Relaxed structures: SnGe11

In SnGe11, one Ge atom in 66 (site 3 of 5) was replaced by Si or Sb. All runs used one cell of 72 atoms, in which the atoms and the lattice relaxed.

SnGe11 (P31m), relaxed in HSE06:
{"group": "P31m", "cell": {"a": 6.988, "c": 6.688}, "sites": [["Ge", "1a", 0, 0, 0.0435], ["Ge", "2b", "1/3", "2/3", 0.0669], ["Ge", "2b", "1/3", "2/3", 0.4388], ["Ge", "3c", 0, 0.3379, 0.9363], ["Ge", "3c", 0, 0.3508, 0.5663], ["Sn", "1a", 0, 0, 0.4371]]}

SnGe11 (P31m), relaxed in HISS:
{"group": "P31m", "cell": {"a": 6.949, "c": 6.658}, "sites": [["Ge", "1a", 0, 0, 0.0435], ["Ge", "2b", "1/3", "2/3", 0.0669], ["Ge", "2b", "1/3", "2/3", 0.4382], ["Ge", "3c", 0, 0.338, 0.9364], ["Ge", "3c", 0, 0.3509, 0.5669], ["Sn", "1a", 0, 0, 0.4364]]}

Si substituting for Ge (site 3 of 5) in SnGe11 (P31m), 1 in 66, relaxed in r2SCAN:
{"group": "R3m", "cell": {"a": 12.153, "c": 40.06}, "sites": [["Ge", "3a", 0, 0, 0.1598], ["Ge", "3a", 0, 0, 0.3263], ["Ge", "3a", 0, 0, 0.493], ["Ge", "3a", 0, 0, 0.6596], ["Ge", "3a", 0, 0, 0.8263], ["Ge", "9b", 0.2161, 0.4322, 0.9055], ["Ge", "9b", 0.2161, 0.4323, 0.2387], ["Ge", "9b", 0.2161, 0.4323, 0.4054], ["Ge", "9b", 0.2162, 0.4323, 0.0721], ["Ge", "9b", 0.2164, 0.4328, 0.7386], ["Ge", "9b", 0.2164, 0.4329, 0.5722], ["Ge", "9b", 0.2206, 0.4411, 0.1771], ["Ge", "9b", 0.2206, 0.4411, 0.8439], ["Ge", "9b", 0.2206, 0.4412, 0.3438], ["Ge", "9b", 0.2206, 0.4412, 0.0105], ["Ge", "9b", 0.2207, 0.4415, 0.5106], ["Ge", "9b", 0.2221, 0.111, 0.0102], ["Ge", "18c", 0, 0.3328, 0.9889], ["Ge", "18c", 0.0001, 0.3334, 0.5937], ["Ge", "18c", 0.0001, 0.3335, 0.4889], ["Ge", "18c", 0.0002, 0.3334, 0.7603], ["Si", "3a", 0, 0, 0.9932], ["Sn", "3a", 0, 0, 0.0941], ["Sn", "3a", 0, 0, 0.2606], ["Sn", "3a", 0, 0, 0.4273], ["Sn", "3a", 0, 0, 0.5939], ["Sn", "3a", 0, 0, 0.7606], ["Sn", "3a", 0, 0, 0.9282]]}

Si substituting for Ge (site 3 of 5) in SnGe11 (P31m), 1 in 66, relaxed in PBEsol:
{"group": "R3m", "cell": {"a": 12.159, "c": 39.94}, "sites": [["Ge", "3a", 0, 0, 0.1737], ["Ge", "3a", 0, 0, 0.3403], ["Ge", "3a", 0, 0, 0.507], ["Ge", "3a", 0, 0, 0.6735], ["Ge", "3a", 0, 0, 0.8401], ["Ge", "9b", 0.0989, 0.5495, 0.4278], ["Ge", "9b", 0.0989, 0.5495, 0.0946], ["Ge", "9b", 0.099, 0.5495, 0.928], ["Ge", "9b", 0.099, 0.5495, 0.2613], ["Ge", "9b", 0.0995, 0.5498, 0.5948], ["Ge", "9b", 0.0997, 0.5498, 0.7611], ["Ge", "9b", 0.1078, 0.5539, 0.1563], ["Ge", "9b", 0.1079, 0.5539, 0.4895], ["Ge", "9b", 0.1079, 0.554, 0.9897], ["Ge", "9b", 0.1079, 0.554, 0.323], ["Ge", "9b", 0.1082, 0.5541, 0.8228], ["Ge", "9b", 0.1109, 0.2219, 0.9899], ["Ge", "18c", 0, 0.3327, 0.0109], ["Ge", "18c", 0, 0.3334, 0.7395], ["Ge", "18c", 0.0001, 0.3335, 0.573], ["Ge", "18c", 0.0002, 0.3334, 0.8444], ["Si", "3a", 0, 0, 0.0067], ["Sn", "3a", 0, 0, 0.0717], ["Sn", "3a", 0, 0, 0.2395], ["Sn", "3a", 0, 0, 0.4061], ["Sn", "3a", 0, 0, 0.5728], ["Sn", "3a", 0, 0, 0.7394], ["Sn", "3a", 0, 0, 0.9059]]}

Si substituting for Ge (site 3 of 5) in SnGe11 (P31m), 1 in 66, relaxed in HSE06:
{"group": "R3m", "cell": {"a": 12.111, "c": 40.142}, "sites": [["Ge", "3a", 0, 0, 0.1596], ["Ge", "3a", 0, 0, 0.326], ["Ge", "3a", 0, 0, 0.4928], ["Ge", "3a", 0, 0, 0.6594], ["Ge", "3a", 0, 0, 0.8261], ["Ge", "9b", 0.2163, 0.4327, 0.9056], ["Ge", "9b", 0.2164, 0.4327, 0.2389], ["Ge", "9b", 0.2164, 0.4329, 0.0723], ["Ge", "9b", 0.2164, 0.4329, 0.4056], ["Ge", "9b", 0.2166, 0.4333, 0.7387], ["Ge", "9b", 0.2167, 0.4333, 0.5724], ["Ge", "9b", 0.2206, 0.4412, 0.1773], ["Ge", "9b", 0.2207, 0.4413, 0.844], ["Ge", "9b", 0.2207, 0.4415, 0.0106], ["Ge", "9b", 0.2207, 0.4415, 0.3439], ["Ge", "9b", 0.2208, 0.4416, 0.5107], ["Ge", "9b", 0.2218, 0.1109, 0.0103], ["Ge", "18c", 0, 0.3333, 0.9269], ["Ge", "18c", 0, 0.3333, 0.8222], ["Ge", "18c", 0.0001, 0.3328, 0.9889], ["Ge", "18c", 0.0002, 0.3334, 0.7601], ["Si", "3a", 0, 0, 0.9928], ["Sn", "3a", 0, 0, 0.094], ["Sn", "3a", 0, 0, 0.2604], ["Sn", "3a", 0, 0, 0.4273], ["Sn", "3a", 0, 0, 0.5938], ["Sn", "3a", 0, 0, 0.7605], ["Sn", "3a", 0, 0, 0.9281]]}

Si substituting for Ge (site 3 of 5) in SnGe11 (P31m), 1 in 66, relaxed in HISS:
{"group": "R3m", "cell": {"a": 12.041, "c": 39.907}, "sites": [["Ge", "3a", 0, 0, 0.1739], ["Ge", "3a", 0, 0, 0.3406], ["Ge", "3a", 0, 0, 0.5072], ["Ge", "3a", 0, 0, 0.6739], ["Ge", "3a", 0, 0, 0.8404], ["Ge", "9b", 0.0993, 0.5497, 0.0945], ["Ge", "9b", 0.0993, 0.5497, 0.4278], ["Ge", "9b", 0.0994, 0.5497, 0.2612], ["Ge", "9b", 0.0995, 0.5497, 0.9278], ["Ge", "9b", 0.0999, 0.55, 0.5947], ["Ge", "9b", 0.0999, 0.55, 0.761], ["Ge", "9b", 0.1079, 0.554, 0.1561], ["Ge", "9b", 0.1079, 0.554, 0.4894], ["Ge", "9b", 0.1081, 0.554, 0.3228], ["Ge", "9b", 0.1081, 0.5541, 0.9895], ["Ge", "9b", 0.1082, 0.5541, 0.8227], ["Ge", "9b", 0.1111, 0.2222, 0.9897], ["Ge", "18c", 0, 0.3334, 0.7397], ["Ge", "18c", 0.0001, 0.3335, 0.5731], ["Ge", "18c", 0.0001, 0.3334, 0.8445], ["Ge", "18c", 0.0005, 0.3338, 0.6778], ["Si", "3a", 0, 0, 0.0071], ["Sn", "3a", 0, 0, 0.0719], ["Sn", "3a", 0, 0, 0.2394], ["Sn", "3a", 0, 0, 0.4061], ["Sn", "3a", 0, 0, 0.5727], ["Sn", "3a", 0, 0, 0.7394], ["Sn", "3a", 0, 0, 0.9059]]}

Sb substituting for Ge (site 3 of 5) in SnGe11 (P31m), 1 in 66, relaxed in r2SCAN:
{"group": "R3m", "cell": {"a": 12.238, "c": 40.061}, "sites": [["Ge", "3a", 0, 0, 0.1733], ["Ge", "3a", 0, 0, 0.3404], ["Ge", "3a", 0, 0, 0.5068], ["Ge", "3a", 0, 0, 0.6737], ["Ge", "3a", 0, 0, 0.8404], ["Ge", "9b", 0.0925, 0.5462, 0.6552], ["Ge", "9b", 0.0953, 0.5476, 0.7615], ["Ge", "9b", 0.0976, 0.5488, 0.5935], ["Ge", "9b", 0.0991, 0.5496, 0.2609], ["Ge", "9b", 0.0992, 0.5496, 0.9276], ["Ge", "9b", 0.0993, 0.5497, 0.0945], ["Ge", "9b", 0.0995, 0.5497, 0.428], ["Ge", "9b", 0.1072, 0.5536, 0.8233], ["Ge", "9b", 0.1079, 0.554, 0.4899], ["Ge", "9b", 0.1081, 0.5541, 0.1563], ["Ge", "9b", 0.1085, 0.5543, 0.3226], ["Ge", "9b", 0.1085, 0.5543, 0.9894], ["Ge", "18c", 0.0001, 0.3337, 0.1775], ["Ge", "18c", 0.001, 0.3338, 0.2395], ["Ge", "18c", 0.001, 0.334, 0.4066], ["Ge", "18c", 0.0037, 0.3348, 0.3445], ["Sb", "3a", 0, 0, 0.0071], ["Sn", "3a", 0, 0, 0.0774], ["Sn", "3a", 0, 0, 0.2393], ["Sn", "3a", 0, 0, 0.4063], ["Sn", "3a", 0, 0, 0.5727], ["Sn", "3a", 0, 0, 0.7396], ["Sn", "3a", 0, 0, 0.9065]]}

Sb substituting for Ge (site 3 of 5) in SnGe11 (P31m), 1 in 66, relaxed in PBEsol:
{"group": "R3m", "cell": {"a": 12.232, "c": 39.968}, "sites": [["Ge", "3a", 0, 0, 0.1732], ["Ge", "3a", 0, 0, 0.3404], ["Ge", "3a", 0, 0, 0.5067], ["Ge", "3a", 0, 0, 0.6736], ["Ge", "3a", 0, 0, 0.8404], ["Ge", "9b", 0.0925, 0.5463, 0.6553], ["Ge", "9b", 0.0951, 0.5476, 0.7614], ["Ge", "9b", 0.0977, 0.5488, 0.5934], ["Ge", "9b", 0.0992, 0.5496, 0.2608], ["Ge", "9b", 0.0993, 0.5496, 0.9275], ["Ge", "9b", 0.0994, 0.5497, 0.0945], ["Ge", "9b", 0.0996, 0.5498, 0.428], ["Ge", "9b", 0.1073, 0.5536, 0.8233], ["Ge", "9b", 0.108, 0.554, 0.49], ["Ge", "9b", 0.1082, 0.5541, 0.1564], ["Ge", "9b", 0.1087, 0.5543, 0.3226], ["Ge", "9b", 0.1087, 0.5543, 0.9895], ["Ge", "18c", 0.0002, 0.3338, 0.1774], ["Ge", "18c", 0.0011, 0.3339, 0.2395], ["Ge", "18c", 0.0011, 0.3341, 0.4066], ["Ge", "18c", 0.0038, 0.3349, 0.3445], ["Sb", "3a", 0, 0, 0.0071], ["Sn", "3a", 0, 0, 0.0776], ["Sn", "3a", 0, 0, 0.2393], ["Sn", "3a", 0, 0, 0.4063], ["Sn", "3a", 0, 0, 0.5727], ["Sn", "3a", 0, 0, 0.7397], ["Sn", "3a", 0, 0, 0.9065]]}

Sb substituting for Ge (site 3 of 5) in SnGe11 (P31m), 1 in 66, relaxed in HSE06:
{"group": "R3m", "cell": {"a": 12.222, "c": 40.118}, "sites": [["Ge", "3a", 0, 0, 0.1735], ["Ge", "3a", 0, 0, 0.3405], ["Ge", "3a", 0, 0, 0.507], ["Ge", "3a", 0, 0, 0.6739], ["Ge", "3a", 0, 0, 0.8405], ["Ge", "9b", 0.0929, 0.5465, 0.6551], ["Ge", "9b", 0.0959, 0.5479, 0.7614], ["Ge", "9b", 0.0981, 0.5491, 0.5934], ["Ge", "9b", 0.0996, 0.5498, 0.2608], ["Ge", "9b", 0.0996, 0.5498, 0.9275], ["Ge", "9b", 0.0999, 0.5499, 0.4279], ["Ge", "9b", 0.0999, 0.55, 0.0944], ["Ge", "9b", 0.1075, 0.5537, 0.8232], ["Ge", "9b", 0.108, 0.554, 0.4898], ["Ge", "9b", 0.1083, 0.5542, 0.1562], ["Ge", "9b", 0.1087, 0.5543, 0.3226], ["Ge", "9b", 0.1087, 0.5544, 0.9893], ["Ge", "18c", 0.0001, 0.3338, 0.1775], ["Ge", "18c", 0.001, 0.3339, 0.4067], ["Ge", "18c", 0.001, 0.3339, 0.2396], ["Ge", "18c", 0.0036, 0.3348, 0.3446], ["Sb", "3a", 0, 0, 0.0071], ["Sn", "3a", 0, 0, 0.0773], ["Sn", "3a", 0, 0, 0.2395], ["Sn", "3a", 0, 0, 0.4063], ["Sn", "3a", 0, 0, 0.5728], ["Sn", "3a", 0, 0, 0.7398], ["Sn", "3a", 0, 0, 0.9065]]}
